Hexagonal W2RuIr from first principles

W2RuIr was derived from Mo2RuIr (P-6m2; itself made from Ru by substitution) by replacing Mo by W.

We optimised the atoms and lattice with plane-wave PBEsol, keeping the symmetry. For comparison we relaxed it with the machine-learned potential PET-MAD-S 1.6.

Computing times, on virtual CPUs of a shared Intel Xeon (Granite Rapids) server
Method | k-points | One run
PBEsol | 16×16×5 | 37 s on 1 CPU
r2SCAN | 16×16×5 | 23 s on 1 CPU
PET-MAD-S 1.6 | n/a | under 1 s on 1 CPU
One run is the wall time to compute the 4-atom cell from scratch, at fixed geometry with those k-points, plus any analysis of its bands, orbitals and charges, which differs between methods.

The plasma energy is the unscreened one, from the bands' slopes on the Fermi surface, which was sampled on a fine grid of its own, and not on the k-mesh. It is not the plasmon's energy, which is shifted by transitions between bands. Among metals that have been measured, Drude fits to optical data mostly come within 10% of such values for simple and noble metals. They are up to about 40% lower for transition metals and their compounds, and lower still for strongly correlated ones. The mean over directions is a root mean square. Spin-orbit coupling can matter with Ir and W: in tests on metals with 5d elements, it lowered the plasma energy by 5% typically and 17% at most. The resistivity is only the part that phonons cause in a perfect, ordered crystal, by the Boltzmann equation with harmonic phonons and no thermal expansion. In tests, half of 39 compounds measured 1.2 to 2 times PBEsol's, in part from their defects. A third measured more, carbides often several times as much, and a few somewhat less. Spin-orbit coupling is left out, and can matter with Ir or W: in tests with Ta, W, Re, Ir and Pt, leaving it out put the resistivity 4 to 36% low. The mean over directions is the inverse of the mean conductivity, and is near a polycrystal's value.

data_W2RuIr
_symmetry_space_group_name_H-M 'P-6m2'
_symmetry_Int_Tables_number 187
_cell_length_a 2.765
_cell_length_b 2.765
_cell_length_c 8.854
_cell_angle_alpha 90
_cell_angle_beta 90
_cell_angle_gamma 120
loop_
_atom_site_label
_atom_site_fract_x
_atom_site_fract_y
_atom_site_fract_z
W1 0 0 0.252
Ru1 0.6667 0.3333 0.5
Ir1 0.6667 0.3333 0

Property | PBEsol | PET-MAD-S 1.6
Formation energy (eV/atom) | −0.045 | −0.047
Volume per atom (Å³) | 14.66 | 14.93
Resistivity from phonons at 300 K (mean over directions), in μΩ cm | 14.5 | n/a
Drude plasma energy (mean over directions), in eV | 6.59 | n/a

It has no band gap in PBEsol, and the states at the Fermi level are mainly W d and Ru d.

At 0 K, PBEsol finds no imaginary vibration in a supercell of 128 atoms.